ZnSc2SSe3 (P1)

ZnSc2SSe3 was derived from ZnIn2SSe3 (P1) by replacing In by Sc.

How was it computed?
The DFT code relaxed the cell in HSE06, with the DFT code's soft PAW datasets, plane waves to 420 eV, Gaussian smearing of 0.02 eV, and energies, forces and stresses corrected to twice the k-points along each axis by r2SCAN's change. A copy was also relaxed with r2SCAN and the machine-learned potential PET-OMat-S.

Computing times, on virtual CPUs of a shared AMD EPYC server
Method | k-points | One run
HSE06 | 4×4×4 | 1.8 min on 2 CPUs
r2SCAN | 5×5×5 | 1.7 min on 1 CPU
DD-r2SCANH | 3×3×3 | 1.8 min on 1 CPU
PET-OMat-S | n/a | under 1 s on 1 CPU
One run is the wall time to compute the 7-atom cell from scratch, at fixed geometry with those k-points, plus any analysis of its bands, orbitals and charges, which differs between methods. One run of DD-r2SCANH leaves out the run for its permittivity. Semilocal runs correct the energies, forces and stresses of HSE06 for a coarse k-mesh, and a single run's time leaves them out.

The formation energy's elemental references include the S8 molecule.

Where are the atoms?
data_ZnSc2SSe3
_symmetry_space_group_name_H-M 'P1'
_symmetry_Int_Tables_number 1
_cell_length_a 5.682
_cell_length_b 5.783
_cell_length_c 7.136
_cell_angle_alpha 113.72
_cell_angle_beta 113
_cell_angle_gamma 90.43
loop_
_atom_site_label
_atom_site_fract_x
_atom_site_fract_y
_atom_site_fract_z
S1 0.8731 0.8843 0.2333
Zn1 0.0001 0.0009 0.9981
Se1 0.1301 0.6404 0.7462
Se2 0.3671 0.379 0.2504
Se3 0.6246 0.1134 0.7443
Sc1 0.5126 0.5119 0.0016
Sc2 0.7585 0.2433 0.4902

What does the calculation predict?
Band gap (eV): HSE06 gives 2.82, r2SCAN gives 2.19
Formation energy (eV/atom): HSE06 gives −1.444, r2SCAN gives −1.461, PET-OMat-S gives −1.241
Volume per atom (Å³): HSE06 gives 27.68, r2SCAN gives 27.30, PET-OMat-S gives 27.93
Bulk modulus (GPa): PET-OMat-S gives 24

In HSE06 the gap is indirect.

What is known of its stability?
At 0 K, HSE06 finds no imaginary vibration at the zone centre.